Relaxed structures from a DFT study of P on N's site in AlN (P63mc); neutral

They can include metastable forms, forms that only their symmetry keeps from distorting, and reference structures, such as a clean host or a free molecule. Many lattices were held, and may come from another functional.

A supercell with the defect (36 Al, 35 N and 1 P atoms), relaxed in r2SCAN:
72
Lattice="9.3154 0 0 4.6577 8.0673 0 0 0 9.952" pbc="T T T"
Al 4.658 4.482 0.017
Al 9.316 7.171 0.002
N 3.152 1.785 1.897
N 6.159 1.785 1.897
P 9.313 1.791 1.853
N 4.656 4.48 1.908
N 7.741 4.525 1.897
N 10.885 4.525 1.897
N 6.238 7.129 1.897
N 12.389 7.129 1.897
N 9.313 7.169 1.908
Al 4.658 0.895 2.49
Al 3.101 3.583 2.482
Al 6.214 3.583 2.482
Al 4.658 6.279 2.482
Al 7.764 6.275 2.49
Al 10.866 6.275 2.49
Al 1.757 0.778 2.597
Al 7.558 0.778 2.597
Al 9.315 3.822 2.597
N 4.66 0.895 4.387
N 3.108 3.588 4.384
N 6.213 3.588 4.384
N 4.66 6.276 4.384
N 7.769 6.279 4.387
N 10.867 6.279 4.387
N 1.601 0.872 4.467
N 7.72 0.872 4.467
N 9.318 3.64 4.467
Al 9.316 1.793 4.929
Al 3.132 1.807 5
Al 6.184 1.807 5
Al 4.658 4.482 4.976
Al 7.738 4.499 5
Al 10.894 4.499 5
Al 6.212 7.141 5
Al 12.419 7.141 5.001
Al 9.316 7.171 4.986
N 3.126 1.806 6.875
N 6.185 1.806 6.875
N 9.313 1.791 6.865
N 4.655 4.48 6.88
N 7.736 4.492 6.875
N 10.891 4.492 6.875
N 6.206 7.141 6.875
N 12.42 7.141 6.875
N 9.313 7.169 6.88
Al 1.582 0.879 7.389
Al 7.733 0.879 7.389
Al 9.315 3.62 7.389
Al 4.658 0.895 7.48
Al 3.112 3.589 7.482
Al 6.204 3.589 7.482
Al 4.658 6.267 7.482
Al 7.764 6.275 7.48
Al 10.867 6.275 7.48
N 1.598 0.874 9.261
N 7.723 0.874 9.261
N 9.318 3.637 9.261
N 4.66 0.895 9.368
N 3.106 3.586 9.379
N 6.215 3.587 9.379
N 4.66 6.279 9.379
N 7.768 6.278 9.368
N 10.868 6.278 9.368
Al 9.316 1.793 9.596
Al 3.098 1.783 9.946
Al 6.218 1.783 9.946
Al 7.775 4.481 9.946
Al 10.856 4.481 9.946
Al 6.215 7.182 9.946
Al 12.416 7.182 9.946

A supercell with the defect (96 Al, 95 N and 1 P atoms), relaxed in r2SCAN:
192
Lattice="12.4205 0 0 6.2102 10.7565 0 0 0 14.928" pbc="T T T"
Al 3.104 1.784 -0.001
Al 6.21 1.792 -0.001
Al 9.317 1.784 -0.001
Al 4.654 4.48 0.009
Al 7.766 4.48 0.009
Al 10.876 4.485 -0.001
Al 13.964 4.485 -0.001
Al 6.21 7.175 0.009
Al 9.316 7.171 -0.001
Al 12.42 7.171 0.001
Al 15.525 7.171 -0.001
Al 10.868 9.86 0.001
Al 13.973 9.86 0.001
Al 17.071 9.866 -0.001
N 3.179 1.783 1.904
N 6.21 1.798 1.898
N 9.241 1.784 1.904
P 12.42 1.792 1.871
N 4.656 4.481 1.908
N 7.764 4.481 1.908
N 10.838 4.55 1.904
N 14.002 4.55 1.904
N 6.21 7.172 1.908
N 9.31 7.167 1.898
N 12.42 7.178 1.908
N 15.53 7.168 1.898
N 7.807 9.8 1.904
N 17.033 9.8 1.904
N 10.874 9.856 1.908
N 13.966 9.856 1.908
Al 4.7 0.893 2.499
Al 7.721 0.893 2.499
Al 3.099 3.582 2.496
Al 6.21 3.588 2.49
Al 9.321 3.582 2.496
Al 4.66 6.274 2.49
Al 7.761 6.274 2.49
Al 10.85 6.313 2.499
Al 13.991 6.313 2.499
Al 9.34 8.929 2.499
Al 15.501 8.929 2.499
Al 6.21 8.971 2.496
Al 12.421 8.964 2.497
Al 1.775 0.768 2.598
Al 10.646 0.768 2.598
Al 12.421 3.842 2.598
N 4.668 0.895 4.4
N 7.754 0.895 4.4
N 3.103 3.584 4.402
N 6.211 3.585 4.392
N 9.319 3.584 4.402
N 4.657 6.276 4.392
N 7.765 6.276 4.392
N 10.866 6.284 4.4
N 13.976 6.284 4.4
N 6.211 8.967 4.401
N 9.323 8.957 4.4
N 12.421 8.964 4.396
N 15.52 8.957 4.4
N 1.603 0.868 4.467
N 10.819 0.868 4.467
N 12.421 3.644 4.467
Al 12.421 1.793 4.933
Al 3.13 1.799 5.019
Al 6.21 1.796 4.991
Al 9.291 1.799 5.019
Al 4.66 4.483 4.979
Al 7.76 4.483 4.979
Al 10.85 4.5 5.019
Al 13.991 4.5 5.019
Al 6.21 7.168 4.979
Al 9.313 7.169 4.991
Al 12.421 7.174 4.989
Al 15.528 7.169 4.991
Al 7.769 9.835 5.019
Al 17.072 9.835 5.019
Al 10.871 9.859 4.989
Al 13.97 9.858 4.989
N 3.116 1.798 6.905
N 6.21 1.795 6.885
N 9.304 1.798 6.905
N 12.42 1.792 6.86
N 4.661 4.484 6.878
N 7.758 4.484 6.878
N 10.857 4.488 6.905
N 13.983 4.488 6.905
N 6.21 7.166 6.878
N 9.313 7.169 6.885
N 12.42 7.172 6.885
N 15.527 7.169 6.885
N 7.763 9.847 6.905
N 17.077 9.847 6.905
N 10.869 9.859 6.885
N 13.972 9.859 6.885
Al 1.55 0.898 7.46
Al 4.665 0.894 7.479
Al 7.756 0.894 7.478
Al 10.871 0.898 7.46
Al 3.116 3.592 7.479
Al 6.21 3.588 7.473
Al 9.305 3.592 7.479
Al 12.421 3.582 7.46
Al 4.66 6.273 7.473
Al 7.761 6.273 7.473
Al 10.867 6.282 7.478
Al 13.974 6.282 7.478
Al 6.21 8.952 7.479
Al 9.321 8.959 7.478
Al 12.421 8.964 7.475
Al 15.52 8.959 7.478
N 1.553 0.897 9.365
N 4.665 0.893 9.369
N 7.757 0.893 9.369
N 10.868 0.897 9.365
N 3.114 3.591 9.366
N 6.211 3.587 9.371
N 9.307 3.591 9.366
N 12.421 3.586 9.366
N 4.659 6.275 9.37
N 7.762 6.275 9.37
N 10.869 6.283 9.369
N 13.973 6.283 9.369
N 6.211 8.954 9.366
N 9.323 8.96 9.369
N 12.421 8.964 9.37
N 15.519 8.96 9.369
Al 3.114 1.797 9.938
Al 9.307 1.797 9.938
Al 12.421 1.793 9.948
Al 10.86 4.488 9.938
Al 13.981 4.488 9.938
Al 7.764 9.851 9.938
Al 17.077 9.851 9.938
Al 6.21 1.794 9.961
Al 4.661 4.484 9.965
Al 7.76 4.484 9.964
Al 6.21 7.168 9.964
Al 9.314 7.17 9.961
Al 12.421 7.174 9.96
Al 15.527 7.17 9.961
Al 10.87 9.859 9.96
Al 13.971 9.859 9.96
N 3.122 1.8 11.827
N 9.298 1.8 11.827
N 10.852 4.492 11.827
N 13.988 4.492 11.827
N 7.764 9.841 11.827
N 17.076 9.841 11.827
N 6.21 1.795 11.856
N 12.42 1.792 11.862
N 4.659 4.483 11.861
N 7.76 4.483 11.861
N 6.21 7.168 11.861
N 9.313 7.169 11.856
N 12.42 7.172 11.855
N 15.528 7.169 11.856
N 10.868 9.859 11.855
N 13.972 9.859 11.855
Al 1.587 0.876 12.376
Al 4.661 0.897 12.441
Al 7.76 0.897 12.441
Al 10.833 0.876 12.376
Al 3.105 3.585 12.44
Al 9.316 3.585 12.44
Al 12.421 3.626 12.376
Al 10.866 6.277 12.441
Al 13.975 6.277 12.441
Al 6.21 8.964 12.44
Al 9.317 8.961 12.441
Al 12.421 8.964 12.447
Al 15.525 8.961 12.441
Al 6.21 3.586 12.45
Al 4.658 6.274 12.45
Al 7.762 6.274 12.45
N 1.599 0.87 14.247
N 10.823 0.871 14.247
N 12.421 3.639 14.247
N 4.663 0.895 14.337
N 7.759 0.895 14.337
N 3.099 3.582 14.345
N 6.211 3.587 14.348
N 9.323 3.582 14.345
N 4.659 6.275 14.348
N 7.762 6.275 14.348
N 10.868 6.28 14.337
N 13.974 6.28 14.337
N 6.211 8.972 14.345
N 9.32 8.961 14.337
N 12.421 8.964 14.344
N 15.522 8.961 14.337
Al 12.421 1.793 14.586
Al 7.77 9.866 14.926

A supercell with the defect (36 Al, 35 N and 1 P atoms), relaxed in HSE06 with r2SCAN's correction to the forces for the k-mesh:
72
Lattice="9.3133 0 0 4.6567 8.0656 0 0 0 9.9491" pbc="T T T"
Al 4.657 4.481 0.018
Al 9.314 7.17 0.002
N 3.151 1.784 1.897
N 6.157 1.784 1.897
P 9.311 1.79 1.851
N 4.654 4.479 1.908
N 7.739 4.524 1.897
N 10.883 4.524 1.897
N 6.236 7.128 1.897
N 12.386 7.128 1.897
N 9.311 7.167 1.907
Al 4.657 0.895 2.489
Al 3.1 3.582 2.482
Al 6.213 3.582 2.482
Al 4.657 6.278 2.482
Al 7.762 6.274 2.489
Al 10.864 6.274 2.489
Al 1.758 0.777 2.598
Al 7.555 0.777 2.598
Al 9.313 3.822 2.598
N 4.659 0.894 4.386
N 3.108 3.587 4.383
N 6.211 3.587 4.383
N 4.659 6.275 4.383
N 7.767 6.278 4.386
N 10.865 6.278 4.386
N 1.6 0.872 4.467
N 7.718 0.872 4.467
N 9.316 3.639 4.467
Al 9.314 1.793 4.926
Al 3.132 1.807 4.999
Al 6.182 1.807 4.999
Al 4.657 4.481 4.974
Al 7.736 4.498 4.999
Al 10.892 4.498 4.999
Al 6.211 7.139 4.999
Al 12.417 7.139 4.999
Al 9.314 7.17 4.984
N 3.126 1.806 6.873
N 6.183 1.806 6.873
N 9.311 1.79 6.862
N 4.654 4.479 6.878
N 7.733 4.492 6.873
N 10.889 4.492 6.873
N 6.205 7.139 6.873
N 12.417 7.139 6.873
N 9.311 7.167 6.879
Al 1.582 0.879 7.384
Al 7.731 0.879 7.384
Al 9.313 3.619 7.384
Al 4.657 0.895 7.478
Al 3.111 3.589 7.48
Al 6.202 3.588 7.48
Al 4.657 6.266 7.48
Al 7.762 6.274 7.479
Al 10.865 6.274 7.478
N 1.598 0.874 9.257
N 7.721 0.874 9.257
N 9.316 3.636 9.257
N 4.659 0.895 9.365
N 3.105 3.586 9.377
N 6.214 3.586 9.377
N 4.659 6.278 9.377
N 7.766 6.277 9.366
N 10.866 6.277 9.366
Al 9.314 1.793 9.59
Al 3.097 1.783 9.943
Al 6.217 1.783 9.943
Al 7.774 4.479 9.943
Al 10.854 4.479 9.943
Al 6.214 7.181 9.943
Al 12.414 7.181 9.943

A supercell with the defect (36 Al, 35 N and 1 P atoms), relaxed in PBEsol with r2SCAN's correction to the forces for the k-mesh:
72
Lattice="9.3391 0 0 4.6695 8.0879 0 0 0 9.9644" pbc="T T T"
Al 4.67 4.494 0.018
Al 9.34 7.19 0.001
N 3.159 1.79 1.9
N 6.174 1.79 1.9
P 9.337 1.795 1.853
N 4.667 4.491 1.913
N 7.76 4.535 1.899
N 10.913 4.535 1.899
N 6.252 7.147 1.9
N 12.421 7.147 1.9
N 9.336 7.187 1.911
Al 4.669 0.896 2.492
Al 3.108 3.592 2.484
Al 6.231 3.592 2.484
Al 4.669 6.296 2.484
Al 7.784 6.291 2.492
Al 10.894 6.291 2.492
Al 1.764 0.778 2.603
Al 7.575 0.778 2.603
Al 9.339 3.834 2.603
N 4.673 0.897 4.392
N 3.116 3.598 4.389
N 6.229 3.597 4.389
N 4.673 6.293 4.389
N 7.789 6.295 4.392
N 10.895 6.295 4.392
N 1.606 0.875 4.479
N 7.74 0.874 4.479
N 9.342 3.65 4.478
Al 9.34 1.798 4.928
Al 3.142 1.813 5.007
Al 6.198 1.813 5.007
Al 4.67 4.494 4.981
Al 7.756 4.511 5.007
Al 10.924 4.511 5.007
Al 6.228 7.157 5.007
Al 9.34 7.19 4.991
Al 12.451 7.157 5.007
N 3.136 1.812 6.885
N 6.198 1.812 6.885
N 9.336 1.795 6.872
N 4.667 4.491 6.889
N 7.753 4.504 6.885
N 10.92 4.505 6.885
N 6.222 7.157 6.885
N 9.336 7.187 6.89
N 12.451 7.157 6.885
Al 1.587 0.881 7.391
Al 7.752 0.881 7.391
Al 9.339 3.63 7.391
Al 4.669 0.897 7.491
Al 3.12 3.599 7.492
Al 6.219 3.599 7.492
Al 4.669 6.282 7.492
Al 7.784 6.291 7.491
Al 10.894 6.291 7.491
N 1.604 0.876 9.27
N 7.742 0.876 9.27
N 9.342 3.648 9.27
N 4.673 0.898 9.382
N 3.114 3.596 9.393
N 6.231 3.596 9.393
N 4.672 6.295 9.393
N 7.788 6.294 9.382
N 10.896 6.295 9.382
Al 9.34 1.798 9.597
Al 3.105 1.788 9.958
Al 6.235 1.788 9.958
Al 7.796 4.491 9.958
Al 10.883 4.491 9.958
Al 6.231 7.202 9.958
Al 12.448 7.203 9.958
